Relaxed structures: TiSiC2

In TiSiC2, every Si atom was replaced by V or Nb. Each began in the structure of TiSiC2, and the atoms and the lattice relaxed within its symmetry.

TiSiC2 (P3m1), relaxed in LDA (VASP):
{"group": "P3m1", "cell": {"a": 3.226, "c": 5.016}, "sites": [["C", "1a", 0, 0, 0.369], ["C", "1c", "2/3", "1/3", 0.9016], ["Si", "1a", 0, 0, 0.9958], ["Ti", "1c", "2/3", "1/3", 0.4835]]}

TiVC2 (P-6m2), relaxed in PBEsol (Quantum ESPRESSO):
{"group": "P-6m2", "cell": {"a": 3.501, "c": 4.135}, "sites": [["C", "1d", "1/3", "2/3", 0.5], ["C", "1e", "2/3", "1/3", 0], ["Ti", "1c", "1/3", "2/3", 0], ["V", "1f", "2/3", "1/3", 0.5]]}

TiVC2 (P-6m2), relaxed in LDA (VASP):
{"group": "P-6m2", "cell": {"a": 3.483, "c": 4.115}, "sites": [["C", "1d", "1/3", "2/3", 0.5], ["C", "1e", "2/3", "1/3", 0], ["Ti", "1c", "1/3", "2/3", 0], ["V", "1f", "2/3", "1/3", 0.5]]}

TiNbC2 (P-6m2), relaxed in PBEsol (Quantum ESPRESSO):
{"group": "P-6m2", "cell": {"a": 3.631, "c": 4.331}, "sites": [["C", "1d", "1/3", "2/3", 0.5], ["C", "1e", "2/3", "1/3", 0], ["Nb", "1f", "2/3", "1/3", 0.5], ["Ti", "1c", "1/3", "2/3", 0]]}

TiNbC2 (P-6m2), relaxed in LDA (VASP):
{"group": "P-6m2", "cell": {"a": 3.625, "c": 4.323}, "sites": [["C", "1d", "1/3", "2/3", 0.5], ["C", "1e", "2/3", "1/3", 0], ["Nb", "1f", "2/3", "1/3", 0.5], ["Ti", "1c", "1/3", "2/3", 0]]}

TiVC2 (P3m1), held on the lattice of TiSiC2, relaxed in PBEsol (Quantum ESPRESSO):
{"group": "P3m1", "cell": {"a": 3.241, "c": 5.045}, "sites": [["C", "1a", 0, 0, 0.3682], ["C", "1c", "2/3", "1/3", 0.9018], ["Ti", "1c", "2/3", "1/3", 0.4857], ["V", "1a", 0, 0, 0.9942]]}

TiVC2 (P3m1), held on the lattice of TiSiC2, relaxed in LDA (VASP):
{"group": "P3m1", "cell": {"a": 3.226, "c": 5.017}, "sites": [["C", "1a", 0, 0, 0.3686], ["C", "1c", "2/3", "1/3", 0.9014], ["Ti", "1c", "2/3", "1/3", 0.486], ["V", "1a", 0, 0, 0.9939]]}
